HfTi2In (P4/mmm)

The starting structure is a calculated one from the Alexandria database (agm001228226).

How was it computed?
Structure relaxed by PBEsol in our DFT code. Relaxed separately: the hybrid HSE06 (VASP).

Computing times, on virtual CPUs of a shared AMD EPYC server
Method | k-points | One run
PBEsol (our DFT code) | 9×9×9 | 23 s on 1 CPU
r2SCAN (our DFT code) | 9×9×9 | 35 s on 1 CPU
TM (VASP) | 9×9×9 | not given
HSE06 (VASP) | 8×8×8 | not given
PBEsol+DMFT (w2dynamics) | 14×12×12 | not given
One run is the wall time to compute the 4-atom cell from scratch, at fixed geometry with those k-points, plus any analysis of its bands, orbitals and charges, which differs between methods. HSE06 (VASP) takes its exact exchange from every second k-point along each axis. DMFT's k-points and times are for primitive cells, which can have fewer atoms, and one run covers its bands and all the iterations of its loop.

The plasma energy is the unscreened one, from the bands' slopes on the Fermi surface, which was sampled on a fine grid of its own, and not on the k-mesh. It is not the plasmon's energy, which is shifted by transitions between bands. Among metals that have been measured, Drude fits to optical data mostly come within 10% of such values for simple and noble metals. They are up to about 40% lower for transition metals and their compounds, and lower still for strongly correlated ones. The mean over directions is a root mean square. Spin-orbit coupling can matter with Hf: in tests on metals with 5d elements, it lowered the plasma energy by 5% typically and 17% at most. The product ρλ of resistivity and mean free path follows from the Fermi surface alone, which was sampled on a fine grid of its own, and not on the k-mesh. It assumes one mean free path λ for all electrons, and gives neither ρ nor λ by itself. The smaller it is, the less resistivity a thin film's or wire's surfaces add. As a guide to real films it is rough: among metals that have been measured, fits to resistivity against thickness match it for some, and are larger for most, at times tenfold. The mean over directions is a harmonic one. Spin-orbit coupling can matter with Hf: in tests on W and Pt, it raised ρλ by 10 to 25%. HSE06 tends to make a metal's bands too wide and its moments too large, so a GGA is often nearer to measurement.

Where are the atoms?
Tetragonal, P4/mmm (No. 123), with a = 4.231 Å, c = 4.145 Å
Ti 2e (0, 1/2, 1/2)
In 1c (1/2, 1/2, 0)
Hf 1a (0, 0, 0)

What does the calculation predict?
Formation energy (eV/atom): PBEsol gives −0.159, HSE06 gives −0.106
Volume per atom (Å³): PBEsol gives 18.55, HSE06 gives 19.07
Drude plasma energy (mean over directions), in eV: PBEsol gives 3.33
Resistivity times mean free path, ρλ (mean over directions), in 10⁻¹⁶ Ω m²: PBEsol gives 13.7

It has no band gap in PBEsol, and the states at the Fermi level are mainly Ti d and Hf d. It has none in HSE06 either. Dynamical mean-field theory (PBEsol+DMFT in w2dynamics; U = 3.7 eV and J = 0.57 eV on Ti d) describes the paramagnet at 600 K. Such results depend on U and J. The paramagnet is a Fermi liquid. It has a mass enhancement of 1.2 and no large unscreened d moment.

What is known of its stability?
At 0 K, PBEsol finds an imaginary vibration in a supercell of 864 atoms, which may only come from too few k-points, though PBEsol in the program Quantum ESPRESSO finds no imaginary vibration at the zone centre.